Relaxed structures: Co4GeSi3

In Co4GeSi3, one Co atom in 16 (next to 6 Co, 1 Ge and 6 Si) was replaced by Ni or Cu. All runs used one cell of 32 atoms, in which the atoms and the lattice relaxed.

Ni substituting for Co (next to 6 Co, 1 Ge and 6 Si) in Co4GeSi3 (R3), 1 in 16, relaxed in PBEsol (VASP):
{"group": "R3", "cell": {"a": 12.516, "c": 7.726}, "sites": [["Co", "9b", 0.0002, 0.4994, 0.8521], ["Co", "9b", 0.0116, 0.1315, 0.3831], ["Co", "9b", 0.0116, 0.6309, 0.3844], ["Co", "9b", 0.0363, 0.2119, 0.7172], ["Co", "9b", 0.1785, 0.4648, 0.7167], ["Ge", "3a", 0, 0, 0.1572], ["Ge", "9b", 0.1668, 0.3341, 0.4902], ["Ni", "3a", 0, 0, 0.85], ["Si", "9b", 0.0539, 0.3548, 0.9469], ["Si", "9b", 0.0548, 0.8539, 0.9495], ["Si", "9b", 0.1363, 0.1142, 0.6102], ["Si", "9b", 0.1448, 0.6986, 0.9474]]}

Cu substituting for Co (next to 6 Co, 1 Ge and 6 Si) in Co4GeSi3 (R3), 1 in 16, relaxed in PBEsol (VASP):
{"group": "R3", "cell": {"a": 12.533, "c": 7.754}, "sites": [["Co", "9b", 0.0004, 0.4987, 0.8526], ["Co", "9b", 0.0121, 0.6314, 0.3852], ["Co", "9b", 0.0124, 0.1327, 0.3828], ["Co", "9b", 0.0372, 0.2099, 0.7181], ["Co", "9b", 0.1797, 0.4653, 0.7167], ["Cu", "3a", 0, 0, 0.8469], ["Ge", "3a", 0, 0, 0.1589], ["Ge", "9b", 0.1672, 0.3353, 0.4907], ["Si", "9b", 0.0534, 0.3542, 0.9471], ["Si", "9b", 0.0566, 0.8521, 0.9526], ["Si", "9b", 0.1389, 0.1165, 0.6049], ["Si", "9b", 0.145, 0.6983, 0.9473]]}
